Monoclinic Ag2Zn2InGa from first principles

This crystal was built from AgZnGa (P3m1) by replacing 50% of the Ga by In in an ordered pattern.

How was it computed?
The geometry is from r2SCAN (our DFT code, 500 eV cutoff) under symmetry constraints. Values from the hybrid HSE06 (our DFT code), PBEsol (our DFT code) and the machine-learned potential MACE-MPA-0 follow a separate relaxation.

Computing times, on virtual CPUs of a shared Intel Xeon server
Method | k-points | One run
r2SCAN (our DFT code) | 7×12×5 | 3.7 min on 1 CPU
r2SCAN (VASP) | 7×12×5 | not given
PBEsol (our DFT code) | 7×12×5 | 2 min on 1 CPU
r2SCAN+SOC (our DFT code) | 7×12×5 | 4.2 min on 2 CPUs
SCAN+rVV10 (VASP) | 7×12×5 | not given
HSE06 (our DFT code) | 7×11×5 | 2.9 min on 6 CPUs
HSEsol (our DFT code) | 7×11×5 | 3.1 min on 6 CPUs
MACE-MPA-0 | n/a | under 1 s on 1 CPU
One run is the wall time to compute the 6-atom cell from scratch, at fixed geometry with those k-points, plus any analysis of its bands, orbitals and charges, which differs between methods.

HSE06 tends to make a metal's bands too wide and its moments too large, so a GGA is often nearer to measurement. The density of states is a broadened average over interpolated bands, and can be 20% or more from the value at the Fermi level itself.

Where are the atoms?
The crystal is monoclinic (Pm). Its primitive cell in JSON:
{"lattice_angstrom": [[-4.7598, -2.7481, 0.0738], [-1.4657, 2.5387, 0.0], [0.0863, 0.0498, -6.5971]], "species": ["Zn", "Zn", "In", "Ga", "Ag", "Ag"], "fractional": [[0.8618, 0.5, 0.6844], [0.2938, 0.0, 0.6706], [0.6571, 0.0, 0.3466], [0.1655, 0.5, 0.3436], [0.0137, 0.0, 0.0097], [0.5082, 0.5, 0.9724]]}

What does the calculation predict?
Property | r2SCAN | HSE06 | PBEsol | MACE-MPA-0
Formation energy (eV/atom) | 0.057 | 0.026 | 0.026 | 0.020
Volume per atom (Å³) | 17.71 | 18.24 | 17.22 | 18.43
Bulk modulus (GPa) | n/a | n/a | n/a | 60
Density of states within 0.4 eV of E_F (states/eV per atom) | 0.29 | 0.25 | 0.31 | n/a

It has no band gap in r2SCAN. It has none in HSE06 or HSEsol either.

What is known of its stability?
At 0 K, MACE-MPA-0 finds no imaginary vibration in a supercell of 24 atoms. In r2SCAN it is unstable against its elements.